Relaxed structures: Sc4RhZnGa2

One point defect at a time was put into Sc4RhZnGa2: Ga-on-Zn antisite; Zn-on-Ga antisite. The perfect cell has 32 atoms. Its lattice was held, and the atoms relaxed.

A neutral Ga-on-Zn antisite in Sc4RhZnGa2 (R-3m), 32-atom cell, relaxed in r2SCAN:
{"group": "R-3m", "cell": {"a": 9.359, "c": 22.849}, "sites": [["Ga", "3a", 0, 0, 0], ["Ga", "6c", 0, 0, 0.2519], ["Ga", "18h", 0.0039, 0.502, 0.251], ["Rh", "3b", 0, 0, 0.5], ["Rh", "9d", 0, 0.5, 0.5], ["Sc", "6c", 0, 0, 0.127], ["Sc", "6c", 0, 0, 0.3772], ["Sc", "18h", 0.0002, 0.5001, 0.6223], ["Sc", "18h", 0.0012, 0.5006, 0.873], ["Zn", "9e", 0, 0.5, 0]]}

A neutral Ga-on-Zn antisite in Sc4RhZnGa2 (R-3m), 32-atom cell, relaxed in PBEsol:
{"group": "R-3m", "cell": {"a": 9.28, "c": 22.652}, "sites": [["Ga", "3a", 0, 0, 0], ["Ga", "6c", 0, 0, 0.2519], ["Ga", "18h", 0.0036, 0.5018, 0.2511], ["Rh", "3b", 0, 0, 0.5], ["Rh", "9d", 0, 0.5, 0.5], ["Sc", "6c", 0, 0, 0.1269], ["Sc", "6c", 0, 0, 0.3771], ["Sc", "18h", 0.0001, 0.5001, 0.6224], ["Sc", "18h", 0.0011, 0.5006, 0.8732], ["Zn", "9e", 0, 0.5, 0]]}

A neutral Zn-on-Ga antisite in Sc4RhZnGa2 (R-3m), 32-atom cell, relaxed in r2SCAN:
{"group": "R3m", "cell": {"a": 9.359, "c": 22.849}, "sites": [["Ga", "3a", 0, 0, 0.2513], ["Ga", "9b", 0.0041, 0.5021, 0.2469], ["Ga", "9b", 0.0046, 0.5023, 0.7514], ["Rh", "3a", 0, 0, 0.0047], ["Rh", "9b", 0.0043, 0.5021, 0.9983], ["Sc", "3a", 0, 0, 0.1246], ["Sc", "3a", 0, 0, 0.3744], ["Sc", "3a", 0, 0, 0.6294], ["Sc", "3a", 0, 0, 0.8796], ["Sc", "9b", 0.001, 0.5005, 0.1211], ["Sc", "9b", 0.0014, 0.5007, 0.6268], ["Sc", "9b", 0.0024, 0.5012, 0.3725], ["Sc", "9b", 0.0027, 0.5014, 0.8771], ["Zn", "3a", 0, 0, 0.5023], ["Zn", "3a", 0, 0, 0.7563], ["Zn", "9b", 0.0071, 0.5035, 0.4984]]}

A neutral Zn-on-Ga antisite in Sc4RhZnGa2 (R-3m), 32-atom cell, relaxed in PBEsol:
{"group": "R3m", "cell": {"a": 9.28, "c": 22.652}, "sites": [["Ga", "3a", 0, 0, 0.2507], ["Ga", "9b", 0.0035, 0.5018, 0.2471], ["Ga", "9b", 0.0038, 0.5019, 0.7516], ["Rh", "3a", 0, 0, 0.0037], ["Rh", "9b", 0.0036, 0.5018, 0.9985], ["Sc", "3a", 0, 0, 0.1244], ["Sc", "3a", 0, 0, 0.3743], ["Sc", "3a", 0, 0, 0.6291], ["Sc", "3a", 0, 0, 0.8793], ["Sc", "9b", 0.0007, 0.5003, 0.1214], ["Sc", "9b", 0.0013, 0.5006, 0.6268], ["Sc", "9b", 0.0023, 0.5011, 0.877], ["Sc", "9b", 0.0025, 0.5012, 0.3727], ["Zn", "3a", 0, 0, 0.502], ["Zn", "3a", 0, 0, 0.7559], ["Zn", "9b", 0.0062, 0.5031, 0.4986]]}
